RuCu2 (Fm-3m)

The starting structure is that of CoSi2 (Fm-3m), with Si replaced by Cu and Co replaced by Ru.

The geometry is from PBE (VASP, 500 eV cutoff) under symmetry constraints. Single-point runs followed with LAK (VASP). Values from the machine-learned potential PET-OMat-S follow a separate relaxation.

Computing times, on virtual CPUs of a shared server
Method | k-points | One run
PBE (VASP) | 12×12×12 | 95 s on 1 CPU
LAK (VASP) | 12×12×12 | 9.1 min on 2 CPUs
PET-OMat-S | n/a | under 1 s on 1 CPU
One run is the wall time to compute the 3-atom cell from scratch, at fixed geometry with those k-points, plus any analysis of its bands, orbitals and charges, which differs between methods.

A machine-learned potential finds that this structure, once disturbed, distorts and gains at least 608 meV per atom. The density of states is a broadened average over interpolated bands, and can be 20% or more from the value at the Fermi level itself. Bulk RuCu2 was computed with parallel spins. At its relaxed geometry under PBE, the lower of two antiparallel starts ends about 105 meV per magnetic atom higher, and no other order was tried.

data_RuCu2
_symmetry_space_group_name_H-M 'Fm-3m'
_symmetry_Int_Tables_number 225
_cell_length_a 5.747
_cell_length_b 5.747
_cell_length_c 5.747
_cell_angle_alpha 90
_cell_angle_beta 90
_cell_angle_gamma 90
loop_
_atom_site_label
_atom_site_fract_x
_atom_site_fract_y
_atom_site_fract_z
Cu1 0.25 0.25 0.25
Ru1 0 0 0

Formation energy (eV/atom): PBE gives 0.892, PET-OMat-S gives 0.906
Spin moment per atom (μB): PBE gives 0.60, LAK gives 0.68
Volume per atom (Å³): PBE gives 15.82, PET-OMat-S gives 15.63
Density of states at E_F (states/eV per atom): PBE gives 0.54, LAK gives 0.42
Highest phonon at Γ (cm⁻¹): PBE gives 214, PET-OMat-S gives 210

It has no band gap in PBE, and the states at the Fermi level are mainly Ru d and Cu d.

At 0 K, PBE finds almost no stiffness against one strain. In PBE it is unstable against its elements.